Trigonal LiAg2Cl6 from first principles

This crystal was derived from LiAg2F6 (P321) by replacing F by Cl.

PBEsol: plane-wave DFT (VASP), gave the structure
SevenNet-0: machine-learned potential, relaxed for itself

Computing times, on virtual CPUs of a shared server
Method | k-points | One run
PBEsol (VASP) | 6×6×6 | 4.9 min on 1 CPU
r2SCAN (VASP) | 6×6×6 | 5.3 min on 4 CPUs
SevenNet-0 | n/a | under 1 s on 1 CPU
One run is the wall time to compute the 9-atom cell from scratch, at fixed geometry with those k-points, plus any analysis of its bands, orbitals and charges, which differs between methods.

A machine-learned potential finds that this structure, once disturbed, distorts and gains at least 55 meV per atom. The density of states is a broadened average over interpolated bands, and can be 20% or more from the value at the Fermi level itself.

Method | Formation energy (eV/atom) | Volume per atom (Å³) | Bulk modulus (GPa) | Density of states at E_F (states/eV per atom)
PBEsol | −0.602 | 21.25 | n/a | 0.54
SevenNet-0 | −0.577 | 24.10 | 21 | n/a

It has no band gap in PBEsol, and the states at the Fermi level are mainly Cl p and Ag d.

At 0 K, SevenNet-0 finds it unstable, with imaginary vibration at the zone centre (down to 46i cm⁻¹).

The crystal is trigonal, P321 (No. 150), with a = 6.256 Å, c = 5.644 Å. Its sites are Li 1a (0, 0, 0); Cl 3e (0, 0.6272, 0), 3f (0, 0.3177, 1/2); Ag 2d (1/3, 2/3, 0.275).